Relaxed structures from a DFT study of Pb on B's site in BN (P63/mmc)

They can include metastable forms and reference structures, such as a clean host or a free molecule. Learned potentials proposed many of the starting structures, and made any amorphous part.

A periodic cell (B47N48Pb, charge -2, atomic moments summing to 0.5 μB), relaxed in r2SCAN+rVV10:
96
Lattice="3.7508 -6.4965 6.5286 -7.5016 0 6.5286 -5.001 -8.662 0" pbc="T T T"
B -1.263 -0.692 1.107
N 0.028 -1.435 1.271
B -3.747 -5.024 1.378
N -3.618 -8.013 1.45
B -2.454 -7.242 1.53
N -2.479 -5.771 1.539
N -3.71 -3.573 1.53
B 0.029 -2.861 1.501
N -2.469 -1.427 1.503
B -1.235 -5.05 1.619
N -1.216 -3.599 1.564
B -2.463 -2.863 1.558
Pb -5.285 -7.229 2.661
B -3.787 -12.256 4.833
N -5.043 -11.513 4.848
N -2.534 -11.521 4.83
B -2.534 -10.087 4.906
N -1.282 -9.361 4.876
B -1.275 -7.917 4.946
N -0.029 -7.196 4.883
B -0.022 -5.74 4.865
N -1.29 -5.028 4.892
N 1.204 -5.017 4.866
B -6.28 -3.602 4.941
B -1.285 -3.583 4.893
N -5.031 -2.871 4.935
B -5.038 -1.421 4.918
B -7.536 -10.082 5.03
B -5.041 -10.085 5.03
N -8.782 -9.361 4.982
B -8.781 -7.915 5.007
B -2.529 -5.749 5.045
B -3.783 -3.593 4.998
N -2.536 -2.862 4.956
N -3.787 -9.356 5.054
N -2.531 -7.199 5.099
B -7.53 -5.758 5.061
N -6.279 -5.04 5.084
N -3.775 -5.03 5.116
N -6.288 -9.369 5.182
N -7.531 -7.199 5.175
B -5.022 -5.775 5.159
B -6.282 -7.926 5.312
B -3.78 -7.923 5.258
B 2.462 -5.769 5.36
N -5.028 -7.211 5.491
N -2.732 -14.567 6.946
B -3.771 -13.745 7.55
N -1.23 -12.129 7.623
N -3.728 -12.265 7.725
B -2.457 -11.486 7.734
B -11.181 -9.399 7.909
B -4.947 -11.555 8.027
N -9.936 -10.142 8.036
N -2.485 -10.056 8.008
N 0.022 -5.763 8.021
N -6.205 -12.269 8.147
B -8.704 -9.393 8.144
B -1.215 -9.365 8.095
B 0.034 -7.207 8.079
B -4.954 -2.902 8.146
B -7.456 -11.555 8.211
N -7.452 -10.113 8.217
N -4.957 -10.107 8.177
B -3.718 -9.36 8.176
N -8.682 -7.948 8.151
N -1.216 -7.924 8.207
N -7.473 -5.77 8.243
B -1.212 -5.05 8.172
N -6.221 -3.6 8.16
N -3.705 -3.617 8.236
B -6.205 -9.387 8.252
N -6.207 -7.941 8.315
N -3.716 -7.924 8.312
B -7.455 -7.217 8.251
B -4.965 -7.203 8.341
B -2.462 -7.208 8.283
N -4.972 -5.763 8.329
N -2.462 -5.768 8.295
B -3.716 -5.054 8.31
B -6.225 -5.041 8.268
N -7.525 -11.53 11.321
B -7.53 -10.092 11.338
N -6.279 -9.373 11.316
B -7.546 -14.403 11.447
N -6.271 -13.693 11.415
B -8.78 -12.272 11.409
B -6.28 -12.253 11.388
N -5.021 -11.537 11.425
B -5.026 -10.093 11.358
N -3.772 -9.38 11.355
B -6.264 -7.92 11.356
B -3.788 -7.923 11.371
N -5.025 -7.224 11.379
N -2.528 -7.2 11.415
N -8.773 -13.69 11.466

A periodic cell (B47N48Pb, charge -1), relaxed in r2SCAN+rVV10:
96
Lattice="3.7508 -6.4965 6.5286 -7.5016 0 6.5286 -5.001 -8.662 0" pbc="T T T"
B -1.318 -0.77 0.98
N -0.015 -1.449 1.204
N -3.647 -8.029 1.45
B -2.502 -2.886 1.536
B -0.008 -2.879 1.463
B -2.489 -7.249 1.576
B -3.77 -5.035 1.592
N -3.748 -3.584 1.578
N -1.252 -3.611 1.567
N -2.511 -5.784 1.673
B -1.265 -5.061 1.667
Pb -5.399 -7.481 2.552
B 0.01 -5.761 4.849
N -1.256 -5.045 4.849
B -3.751 -12.272 4.866
N -5.007 -11.531 4.862
N -2.499 -11.541 4.886
B -2.497 -10.105 4.929
N -8.748 -9.379 4.948
N -1.247 -9.379 4.884
B -1.242 -7.936 4.915
N 0.004 -7.215 4.861
N 1.238 -5.035 4.895
B -6.249 -3.613 4.899
B -3.751 -3.606 4.932
B -1.25 -3.601 4.87
N -4.998 -2.889 4.881
N -2.501 -2.88 4.914
B -5.003 -1.438 4.881
B -7.503 -10.1 5.007
B -5.004 -10.102 5.036
N -3.752 -9.375 5.049
B -8.751 -7.936 5.005
N -2.498 -7.214 5.037
B -2.495 -5.768 4.976
N -3.749 -5.051 5.037
B -7.5 -5.775 5.06
N -6.243 -5.057 5.057
N -6.253 -9.381 5.168
B -3.737 -7.938 5.194
N -7.499 -7.216 5.17
B -4.993 -5.766 5.198
B -6.254 -7.94 5.284
N -4.987 -7.21 5.379
B 2.498 -5.774 5.354
N -2.726 -14.555 7.017
B -3.833 -13.741 7.533
N -3.761 -12.28 7.783
B -11.208 -9.417 7.844
B -2.507 -11.499 7.907
N 1.234 -7.951 7.927
N -0.031 -5.775 7.949
B -4.993 -11.559 8.03
N -9.968 -10.152 7.965
N -2.524 -10.057 8.018
B -0.013 -7.219 8.003
N -6.248 -12.273 8.119
N -1.279 -12.141 8.057
B -8.739 -9.397 8.104
B -1.255 -9.371 8.105
N -8.719 -7.953 8.139
B -1.26 -5.052 8.129
N -6.257 -3.607 8.122
B -4.99 -2.91 8.093
B -7.497 -11.557 8.175
N -7.491 -10.117 8.187
N -4.996 -10.113 8.169
B -6.245 -9.392 8.235
B -3.76 -9.362 8.156
N -1.253 -7.93 8.167
B -7.49 -7.225 8.244
B -2.502 -7.214 8.246
N -7.505 -5.777 8.249
N -3.744 -3.624 8.195
N -6.24 -7.946 8.293
N -3.756 -7.927 8.279
B -5.002 -7.207 8.317
N -5.008 -5.766 8.3
N -2.502 -5.775 8.255
B -3.752 -5.058 8.274
B -6.26 -5.047 8.25
N -6.246 -9.389 11.322
N -3.742 -9.396 11.33
N -6.239 -13.712 11.429
B -8.746 -12.285 11.44
B -6.248 -12.272 11.419
N -4.99 -11.555 11.439
N -7.494 -11.548 11.373
B -7.496 -10.109 11.36
B -4.995 -10.111 11.357
B -6.233 -7.937 11.359
B -3.753 -7.94 11.365
N -4.992 -7.235 11.422
N -2.495 -7.216 11.395
B -7.51 -14.423 11.451
N -8.737 -13.705 11.512

A periodic cell (B47N48Pb, charge +1), relaxed in HSE06:
96
Lattice="3.7508 -6.4965 6.5286 -7.5016 0 6.5286 -5.001 -8.662 0" pbc="T T T"
N -3.55 -8.055 1.592
N -5.006 -5.548 1.57
N 0.004 -1.448 1.627
B -3.691 -9.456 1.668
B -2.406 -7.234 1.691
N -2.493 -5.775 1.664
B -1.242 -5.053 1.679
B -3.724 -4.983 1.716
N -1.246 -3.611 1.717
B 0.003 -2.892 1.661
B -1.299 -0.779 1.666
B -2.496 -2.889 1.819
N -2.529 -1.47 1.833
N -3.741 -3.571 1.854
B -3.763 -12.265 4.786
N -2.503 -11.544 4.756
B -2.505 -10.09 4.844
N 1.243 -5.053 4.757
N -4.999 -11.55 4.873
B -7.496 -10.109 4.932
B -5.003 -10.103 4.9
N -8.75 -9.385 4.903
N -6.25 -9.384 4.925
N -3.751 -9.383 4.893
N -1.25 -9.383 4.876
B -8.735 -7.947 4.855
B -6.246 -7.94 4.919
B -3.753 -7.938 4.922
B -1.256 -7.937 4.906
N -7.499 -7.218 4.894
N -5 -7.219 4.936
N -2.501 -7.218 4.931
N -0.001 -7.219 4.88
B -7.497 -5.776 4.89
B -5 -5.778 4.935
B -2.503 -5.776 4.939
B -0.016 -5.779 4.853
N -6.251 -5.054 4.919
N -1.251 -5.053 4.915
B -6.25 -3.613 4.908
B -3.749 -3.613 4.95
B -1.253 -3.609 4.917
N -5.001 -2.889 4.929
B -4.988 -1.455 4.874
N -3.75 -5.054 4.954
N -2.499 -2.889 4.952
Pb -1.223 -13.705 7.011
N -2.711 -14.552 8.015
N -3.76 -12.266 8.127
B -3.841 -13.724 8.162
N -6.256 -12.272 8.168
B -7.496 -11.554 8.169
B -5.007 -11.544 8.154
B -2.539 -11.467 8.194
N -7.485 -10.116 8.183
N -5.003 -10.102 8.168
B -8.722 -9.4 8.244
B -6.243 -9.384 8.166
B -3.773 -9.353 8.222
N -6.23 -7.942 8.166
N -3.759 -7.921 8.187
B -7.461 -7.218 8.212
B -4.999 -7.21 8.155
B -2.509 -7.217 8.218
N -7.495 -5.775 8.181
N -5.008 -5.771 8.16
N -2.522 -5.778 8.208
B -6.255 -5.051 8.16
B -3.76 -5.061 8.158
B -1.287 -5.049 8.222
N -6.248 -3.615 8.173
N -3.739 -3.628 8.186
B -4.983 -2.921 8.204
N -9.958 -10.16 8.271
N -2.533 -10.049 8.308
B -1.259 -9.365 8.327
N -8.681 -7.952 8.287
N -1.265 -7.933 8.29
B -0.021 -7.221 8.314
N -0.065 -5.776 8.295
B -7.453 -14.466 11.207
B -8.753 -12.215 11.199
B -5.051 -5.802 11.204
N -8.752 -13.715 11.268
N -6.245 -13.716 11.295
B -6.241 -12.266 11.31
N -7.5 -11.544 11.282
B -3.751 -7.952 11.321
N -5.005 -7.222 11.286
N -2.496 -7.224 11.305
N -5.002 -11.55 11.383
B -7.503 -10.092 11.364
B -5.002 -10.106 11.393
N -6.252 -9.383 11.392
N -3.752 -9.383 11.398
B -6.264 -7.946 11.367

A periodic cell (B47N48Pb, net moment 1 μB), relaxed in HSE06:
96
Lattice="3.7508 -6.4965 6.5286 -7.5016 0 6.5286 -5.001 -8.662 0" pbc="T T T"
Pb -4.851 -7.183 0.644
N -6.421 -8.027 1.686
B -1.255 -5.056 1.729
N -1.252 -3.611 1.705
B -0.001 -2.887 1.667
N 0.004 -1.448 1.73
B -1.293 -0.757 1.747
N -3.748 -3.567 1.842
B -2.502 -2.885 1.777
N -2.534 -1.465 1.768
B -3.695 -9.442 1.862
B -2.42 -7.249 1.944
N -2.496 -5.779 1.87
B -3.743 -4.99 1.941
N -5.017 -5.592 1.987
N -3.583 -8.048 2.064
N -2.499 -11.551 4.738
N 1.251 -5.055 4.731
B -3.755 -12.271 4.771
B -8.748 -7.942 4.821
B -4.998 -1.445 4.836
N -4.997 -11.553 4.88
B -7.499 -10.106 4.912
B -5 -10.107 4.91
B -2.502 -10.104 4.853
N -8.753 -9.383 4.87
N -6.25 -9.385 4.921
N -3.749 -9.388 4.925
N -1.25 -9.386 4.88
B -6.249 -7.939 4.917
B -3.756 -7.939 4.929
B -1.253 -7.94 4.915
N -7.505 -7.218 4.889
N 0.001 -7.219 4.878
B -7.504 -5.776 4.886
B -5.004 -5.778 4.933
B -2.502 -5.775 4.949
B -0.003 -5.777 4.851
N -6.257 -5.05 4.927
N -1.247 -5.054 4.924
B -6.254 -3.609 4.899
B -3.75 -3.609 4.939
B -1.249 -3.611 4.915
N -5.003 -2.884 4.911
N -2.498 -2.888 4.936
N -5.003 -7.218 4.959
N -2.499 -7.218 4.953
N -3.752 -5.051 4.955
N -6.256 -12.271 8.093
B -7.498 -11.554 8.079
B -5.004 -11.546 8.135
N -7.489 -10.115 8.114
N -5.004 -10.101 8.123
B -6.247 -9.386 8.106
N -6.238 -7.943 8.101
N -3.764 -7.923 8.099
B -5.006 -7.209 8.069
B -2.515 -7.213 8.114
N -5.014 -5.771 8.056
N -2.525 -5.775 8.076
B -6.263 -5.052 8.1
B -3.765 -5.056 8.052
B -1.286 -5.051 8.127
N -6.254 -3.615 8.126
N -3.745 -3.62 8.063
B -4.992 -2.915 8.131
B -3.821 -13.725 8.231
N -3.76 -12.262 8.207
B -8.727 -9.4 8.228
B -3.771 -9.356 8.162
N -1.271 -7.93 8.19
B -7.471 -7.218 8.181
B -0.024 -7.219 8.238
N -7.505 -5.776 8.164
N -0.064 -5.777 8.225
N -9.961 -10.155 8.251
N -2.531 -10.05 8.283
B -1.262 -9.361 8.29
N -8.687 -7.955 8.304
B -2.527 -11.481 8.354
N -8.756 -13.716 10.974
B -7.49 -14.446 11.105
B -8.756 -12.256 11.113
B -5.018 -5.784 11.114
N -6.253 -13.716 11.235
N -7.505 -11.549 11.234
N -5.003 -7.218 11.242
N -2.501 -7.218 11.245
B -6.25 -12.269 11.264
B -7.505 -10.102 11.347
B -3.753 -7.945 11.277
N -5.007 -11.549 11.373
B -5.004 -10.105 11.379
N -6.254 -9.383 11.379
N -3.755 -9.381 11.384
B -6.256 -7.941 11.35

A periodic cell (B47N48Pb, charge -1), relaxed in HSE06:
96
Lattice="3.7508 -6.4965 6.5286 -7.5016 0 6.5286 -5.001 -8.662 0" pbc="T T T"
N 0.021 -1.445 1.231
N -2.49 -5.794 1.259
B -1.288 -0.741 1.321
B -3.752 -5.013 1.361
B -2.502 -2.887 1.41
N -4.982 -5.641 1.525
N -1.245 -3.612 1.454
Pb -4.603 -7.471 2.532
B -3.757 -12.267 4.937
N -2.512 -11.541 4.931
N -8.755 -9.38 4.914
N -1.258 -9.379 4.949
B -8.76 -7.927 4.919
N -0.009 -7.215 4.904
B -7.504 -5.771 4.927
B -0.002 -5.77 4.916
N -1.259 -5.05 4.95
N 1.241 -5.045 4.894
B -6.253 -3.61 4.869
B -3.756 -3.609 4.93
B -1.257 -3.605 4.944
N -5 -2.894 4.857
N -2.506 -2.883 4.925
B -5.017 -1.441 4.879
N -5.011 -11.541 4.966
B -7.512 -10.098 4.952
B -2.507 -10.105 5.008
B -1.255 -7.938 4.995
N -7.492 -7.214 4.972
N -6.25 -5.054 4.983
B -5.006 -10.102 5.072
N -6.256 -9.376 5.064
N -3.756 -9.38 5.149
N -2.504 -7.216 5.141
B -2.502 -5.773 5.06
N -3.756 -5.054 5.054
B -6.263 -7.934 5.159
B -3.753 -7.939 5.245
B -5.01 -5.764 5.161
N -5.015 -7.207 5.344
N -11.017 -8.074 7.054
B -11.173 -9.445 7.546
B -9.912 -7.255 7.561
N 1.226 -7.963 7.931
N -2.608 -14.517 7.992
N -9.974 -10.135 7.961
N 0.009 -10.075 7.952
B -8.731 -9.397 8.037
N -8.715 -7.951 7.976
B -8.754 -5.062 7.974
B -7.494 -2.881 7.96
B -3.769 -13.738 8.094
B -2.488 -11.523 8.123
N -2.515 -10.073 8.136
B -1.253 -9.373 8.087
B -7.489 -7.22 8.146
B -0.011 -7.22 8.068
N -7.501 -5.776 8.115
N -0.036 -5.778 8.11
N -6.25 -3.609 8.103
B -4.992 -2.9 8.13
N -6.252 -12.272 8.241
N -3.745 -12.275 8.196
B -7.496 -11.554 8.241
B -4.989 -11.558 8.236
N -7.495 -10.11 8.209
B -3.756 -9.37 8.229
N -1.26 -7.934 8.158
B -2.505 -7.212 8.246
B -1.266 -5.056 8.216
B -6.257 -5.048 8.185
N -3.748 -3.614 8.246
N -5.001 -10.107 8.253
B -6.245 -9.387 8.251
N -6.248 -7.941 8.264
N -3.758 -7.929 8.275
B -5.003 -7.211 8.286
N -5.011 -5.768 8.279
N -2.515 -5.773 8.256
B -3.756 -5.054 8.284
B -5.002 -10.106 11.343
N -3.751 -9.389 11.334
B -6.252 -12.279 11.408
N -7.506 -11.547 11.427
N -4.997 -11.547 11.357
B -7.507 -10.11 11.414
N -6.256 -9.382 11.362
B -6.251 -7.935 11.396
B -3.744 -7.936 11.393
N -5.005 -7.216 11.413
N -6.238 -13.702 11.476
B -8.76 -12.285 11.492
N -2.504 -7.235 11.469
B -4.992 -5.761 11.479
N -8.767 -13.705 11.565
B -7.497 -14.439 11.934

A periodic cell (B47N48Pb, charge -2, net moment 1 μB), relaxed in HSE06:
96
Lattice="3.7508 -6.4965 6.5286 -7.5016 0 6.5286 -5.001 -8.662 0" pbc="T T T"
B -3.768 -5.012 1.18
B -1.295 -0.728 1.172
N -2.512 -5.773 1.387
N -0.009 -1.437 1.379
N -3.653 -7.999 1.532
B -2.48 -7.242 1.48
N -3.749 -3.601 1.542
B -0.002 -2.871 1.546
N -2.507 -1.451 1.536
B -1.266 -5.06 1.55
N -1.249 -3.612 1.563
B -2.499 -2.889 1.582
Pb -5.306 -7.042 2.551
N -5.01 -11.54 4.831
B -3.742 -12.275 4.899
B -2.503 -10.123 4.937
N -8.752 -9.383 4.949
N -1.248 -9.386 4.928
B -1.24 -7.946 4.945
N 0.004 -7.219 4.91
B 0.017 -5.763 4.902
N -1.256 -5.05 4.882
B -1.251 -3.606 4.872
N -4.998 -2.891 4.946
N -2.504 -2.885 4.924
B -5.01 -1.439 4.921
N -2.514 -11.542 4.979
B -7.507 -10.103 4.972
B -5.007 -10.108 4.956
N -3.758 -9.376 4.979
B -8.759 -7.934 4.982
N -2.498 -7.218 5.039
B -7.498 -5.776 5.028
B -2.494 -5.771 5.01
N 1.24 -5.044 4.968
B -6.248 -3.615 4.959
B -3.75 -3.609 4.984
N -6.256 -9.389 5.064
B -6.252 -7.947 5.148
B -3.741 -7.947 5.137
N -7.5 -7.219 5.092
N -6.245 -5.055 5.09
N -3.742 -5.049 5.094
B -4.991 -5.773 5.161
N -4.991 -7.224 5.305
B 2.509 -5.792 5.449
B -1.231 -12.271 5.454
N -2.721 -14.574 7.085
N -1.242 -12.013 7.092
B -3.819 -13.76 7.555
B -2.497 -11.469 7.559
N -3.753 -12.272 7.676
B -4.978 -11.565 8.005
N -2.509 -10.092 8.03
B -11.223 -9.393 8.004
N -0.018 -5.777 8.021
N -6.234 -12.279 8.143
N -9.975 -10.138 8.098
B -8.736 -9.396 8.149
B -1.248 -9.382 8.098
N -8.713 -7.951 8.106
B -0.002 -7.222 8.093
B -7.487 -11.561 8.217
N -7.484 -10.119 8.205
N -4.987 -10.121 8.151
B -6.236 -9.396 8.219
B -3.746 -9.384 8.176
N -1.249 -7.942 8.211
B -7.483 -7.225 8.19
N -7.505 -5.778 8.194
B -6.256 -5.05 8.249
B -1.25 -5.059 8.169
N -6.251 -3.607 8.185
N -3.736 -3.623 8.243
B -4.985 -2.904 8.186
N -6.234 -7.95 8.259
N -3.745 -7.943 8.291
B -4.993 -7.218 8.302
B -2.495 -7.221 8.275
N -5.002 -5.776 8.299
N -2.497 -5.78 8.284
B -3.748 -5.06 8.306
N -6.242 -9.39 11.338
B -6.251 -12.269 11.447
N -4.983 -11.555 11.412
B -7.491 -10.124 11.415
B -4.993 -10.112 11.376
N -3.74 -9.398 11.388
B -6.231 -7.942 11.408
B -3.754 -7.942 11.429
N -2.497 -7.225 11.438
B -7.532 -14.419 11.511
N -6.242 -13.714 11.457
N -7.475 -11.544 11.494
N -4.993 -7.245 11.488
N -8.733 -13.725 11.641

A periodic cell (B47N48Pb, net moment 1 μB), relaxed in HSE06:
96
Lattice="3.7508 -6.4965 6.5286 -7.5016 0 6.5286 -5.001 -8.662 0" pbc="T T T"
N -3.571 -8.037 1.277
B -1.29 -0.763 1.27
N 0.015 -1.453 1.369
N -3.734 -3.58 1.519
B -2.491 -2.894 1.497
B 0.012 -2.889 1.522
N -2.485 -5.785 1.584
N -5 -5.595 1.643
B -1.24 -5.059 1.612
B -3.732 -5.009 1.569
N -1.237 -3.614 1.56
Pb -5.035 -7.406 2.616
N 1.246 -5.047 4.839
B -3.752 -12.267 4.884
N -5.004 -11.542 4.929
N -2.502 -11.544 4.888
N -8.751 -9.38 4.91
N -1.252 -9.38 4.911
B -8.756 -7.938 4.937
B -1.248 -7.939 4.937
N -0.004 -7.215 4.862
B -0.001 -5.771 4.869
N -1.255 -5.049 4.916
B -6.252 -3.604 4.932
B -1.253 -3.605 4.923
N -5.001 -2.886 4.907
N -2.502 -2.883 4.93
B -5.003 -1.44 4.872
B -7.507 -10.103 4.966
B -5.003 -10.107 5.041
B -2.498 -10.106 4.955
B -7.505 -5.769 5.013
B -2.499 -5.769 5.019
B -3.753 -3.603 4.957
N -6.254 -9.38 5.08
N -3.751 -9.379 5.07
N -7.5 -7.216 5.051
N -2.502 -7.216 5.054
N -6.25 -5.05 5.051
N -3.752 -5.049 5.062
B -6.266 -7.943 5.195
B -3.737 -7.943 5.195
B -5.002 -5.753 5.187
N -5.001 -7.21 5.322
N -2.648 -14.515 7.686
B -3.808 -13.734 7.903
B -11.175 -9.443 7.863
N 1.231 -7.97 7.943
N -9.945 -10.162 8.006
B -9.92 -7.245 7.987
B -0.009 -7.224 8.022
N -0.047 -5.781 8.018
N -3.749 -12.276 8.074
B -2.511 -11.49 8.09
N -2.517 -10.057 8.084
B -8.713 -9.404 8.091
B -1.247 -9.371 8.089
N -8.679 -7.957 8.081
N -1.251 -7.935 8.127
B -1.27 -5.058 8.145
N -6.239 -3.614 8.14
B -4.972 -2.921 8.121
N -6.243 -12.279 8.177
B -7.484 -11.56 8.195
B -4.991 -11.557 8.158
N -7.474 -10.12 8.19
N -4.989 -10.11 8.205
B -6.231 -9.392 8.221
B -3.756 -9.361 8.172
N -6.223 -7.947 8.236
N -3.747 -7.926 8.223
B -7.46 -7.223 8.183
B -4.99 -7.211 8.246
B -2.495 -7.217 8.194
N -7.487 -5.779 8.188
N -5 -5.772 8.241
N -2.509 -5.78 8.211
B -6.247 -5.051 8.204
B -3.748 -5.062 8.232
N -3.729 -3.629 8.199
N -8.752 -13.71 11.348
N -5.002 -7.217 11.348
B -7.505 -14.432 11.38
N -6.248 -13.712 11.396
B -8.752 -12.272 11.39
B -6.252 -12.27 11.407
N -7.501 -11.547 11.392
N -4.998 -11.549 11.436
B -7.501 -10.105 11.399
B -5.001 -10.104 11.395
N -6.251 -9.383 11.373
N -3.749 -9.384 11.387
B -6.252 -7.938 11.364
B -3.751 -7.938 11.361
N -2.499 -7.217 11.363
B -4.999 -5.769 11.372

A periodic cell (B47N48Pb, charge -3), relaxed in HSE06:
96
Lattice="3.7508 -6.4965 6.5286 -7.5016 0 6.5286 -5.001 -8.662 0" pbc="T T T"
B -3.786 -5.025 1.194
B -1.287 -0.69 1.219
N -2.517 -5.774 1.4
N -0.005 -1.432 1.4
B -3.729 -9.381 1.528
B -2.499 -7.239 1.529
B -1.273 -5.06 1.548
B -0.003 -2.864 1.547
N -3.672 -7.989 1.632
N -3.75 -3.603 1.565
N -1.249 -3.609 1.564
B -2.501 -2.884 1.597
N -2.506 -1.445 1.562
Pb -5.379 -7.046 2.682
N -5.011 -11.543 4.83
B -3.741 -12.275 4.87
N -2.516 -11.541 4.93
B -2.505 -10.124 4.918
N -1.247 -9.386 4.909
B -1.238 -7.945 4.936
N 0.006 -7.22 4.895
B 0.019 -5.762 4.884
N -1.253 -5.05 4.88
N 1.239 -5.043 4.927
B -1.25 -3.606 4.879
N -2.502 -2.887 4.95
B -5.009 -1.439 4.938
B -7.504 -10.106 5.007
B -5.011 -10.112 4.971
N -8.752 -9.383 4.976
N -3.759 -9.378 4.98
B -8.758 -7.931 5.004
N -2.495 -7.217 5.036
B -2.492 -5.767 5.012
B -6.249 -3.617 4.981
B -3.747 -3.611 5.003
N -4.997 -2.89 4.963
N -6.257 -9.406 5.105
B -6.247 -7.954 5.082
B -3.74 -7.948 5.127
N -7.507 -7.216 5.12
B -7.497 -5.775 5.052
B -4.985 -5.777 5.075
N -6.25 -5.047 5.116
N -3.731 -5.043 5.098
N -4.988 -7.226 5.285
B -1.229 -12.258 5.437
B 2.502 -5.797 5.438
N -2.737 -14.588 7.019
N -1.229 -11.976 7.015
B -3.796 -13.77 7.56
B -2.465 -11.492 7.585
N -3.739 -12.281 7.68
B -4.966 -11.573 7.999
N -0.014 -5.779 8.019
N -6.229 -12.282 8.131
N -9.976 -10.133 8.118
N -4.982 -10.126 8.146
N -2.502 -10.1 8.052
B -1.247 -9.385 8.116
N -8.72 -7.951 8.123
B 0.001 -7.223 8.102
B -7.483 -11.564 8.207
N -7.482 -10.121 8.199
B -8.737 -9.395 8.16
B -6.232 -9.4 8.204
B -3.738 -9.392 8.176
N -6.236 -7.953 8.242
N -1.251 -7.942 8.216
B -7.487 -7.226 8.179
N -7.507 -5.779 8.185
B -6.257 -5.051 8.232
B -1.245 -5.064 8.158
N -6.251 -3.607 8.179
N -3.734 -3.622 8.231
B -4.987 -2.901 8.186
N -3.745 -7.947 8.279
B -4.994 -7.22 8.281
B -2.496 -7.223 8.269
N -5.002 -5.777 8.28
N -2.496 -5.781 8.273
B -3.748 -5.06 8.289
N -6.241 -9.389 11.324
B -6.25 -12.267 11.433
N -4.982 -11.552 11.423
N -7.471 -11.543 11.441
B -7.49 -10.125 11.387
B -4.992 -10.111 11.379
N -3.74 -9.397 11.399
B -6.227 -7.941 11.387
B -3.754 -7.942 11.423
N -4.991 -7.246 11.447
N -2.497 -7.224 11.442
B -7.536 -14.416 11.505
N -6.243 -13.713 11.459
N -8.734 -13.724 11.621

A periodic cell (B47N48Pb, charge +1), relaxed in DD-RSH-CAM:
96
Lattice="3.7508 -6.4965 6.5286 -7.5016 0 6.5286 -5.001 -8.662 0" pbc="T T T"
N -3.546 -8.058 1.605
N -5.008 -5.545 1.588
N 0.004 -1.448 1.634
B -3.687 -9.459 1.672
B -2.402 -7.236 1.69
N -2.493 -5.776 1.662
B -1.242 -5.053 1.676
B -3.724 -4.981 1.712
N -1.244 -3.612 1.71
B 0.004 -2.892 1.663
B -1.301 -0.781 1.672
N -3.741 -3.568 1.826
B -2.495 -2.89 1.798
N -2.531 -1.473 1.812
B -3.761 -12.265 4.795
N -2.503 -11.542 4.771
B -2.505 -10.088 4.842
N 1.242 -5.054 4.771
N -4.999 -11.551 4.869
B -7.495 -10.11 4.916
B -5.003 -10.104 4.891
N -8.749 -9.386 4.891
N -6.25 -9.384 4.911
N -3.752 -9.384 4.885
N -1.25 -9.381 4.867
B -8.734 -7.947 4.852
B -6.245 -7.94 4.908
B -3.753 -7.938 4.909
B -1.257 -7.936 4.893
N -7.498 -7.218 4.886
N -5 -7.219 4.924
N -2.503 -7.218 4.914
N -0.002 -7.22 4.871
B -7.498 -5.775 4.882
B -5 -5.778 4.92
B -2.502 -5.776 4.922
B -0.017 -5.781 4.85
N -6.251 -5.054 4.906
N -3.75 -5.055 4.934
N -1.251 -5.052 4.903
B -6.251 -3.614 4.895
B -3.749 -3.614 4.93
B -1.253 -3.609 4.904
N -5.001 -2.89 4.913
N -2.5 -2.889 4.932
B -4.987 -1.456 4.866
Pb -1.224 -13.708 7.035
N -2.712 -14.551 8.044
N -3.763 -12.265 8.14
B -3.845 -13.724 8.173
N -6.257 -12.272 8.179
B -7.495 -11.554 8.179
B -5.009 -11.543 8.164
B -2.541 -11.464 8.198
N -7.485 -10.116 8.189
N -5.003 -10.101 8.178
B -8.721 -9.4 8.239
B -6.243 -9.384 8.176
B -3.774 -9.35 8.223
N -6.228 -7.942 8.177
N -3.759 -7.919 8.197
B -7.458 -7.218 8.212
B -4.999 -7.209 8.169
B -2.508 -7.217 8.222
N -7.494 -5.776 8.187
N -5.009 -5.77 8.178
N -2.524 -5.779 8.218
B -6.256 -5.051 8.172
B -3.76 -5.061 8.173
B -1.29 -5.049 8.226
N -6.247 -3.615 8.182
N -3.738 -3.629 8.197
B -4.982 -2.923 8.208
N -9.955 -10.163 8.263
N -2.535 -10.046 8.293
B -1.26 -9.365 8.308
N -8.678 -7.953 8.274
N -1.264 -7.933 8.279
B -0.022 -7.221 8.301
N -0.069 -5.776 8.287
B -7.454 -14.465 11.234
B -8.753 -12.215 11.227
B -5.051 -5.802 11.232
N -8.752 -13.714 11.314
N -6.244 -13.717 11.307
B -6.242 -12.267 11.318
N -7.5 -11.543 11.294
B -3.751 -7.951 11.326
N -5.005 -7.222 11.298
N -2.495 -7.223 11.313
N -5.003 -11.55 11.38
B -7.503 -10.091 11.363
B -5.001 -10.106 11.387
N -6.251 -9.383 11.386
N -3.752 -9.382 11.392
B -6.264 -7.946 11.365
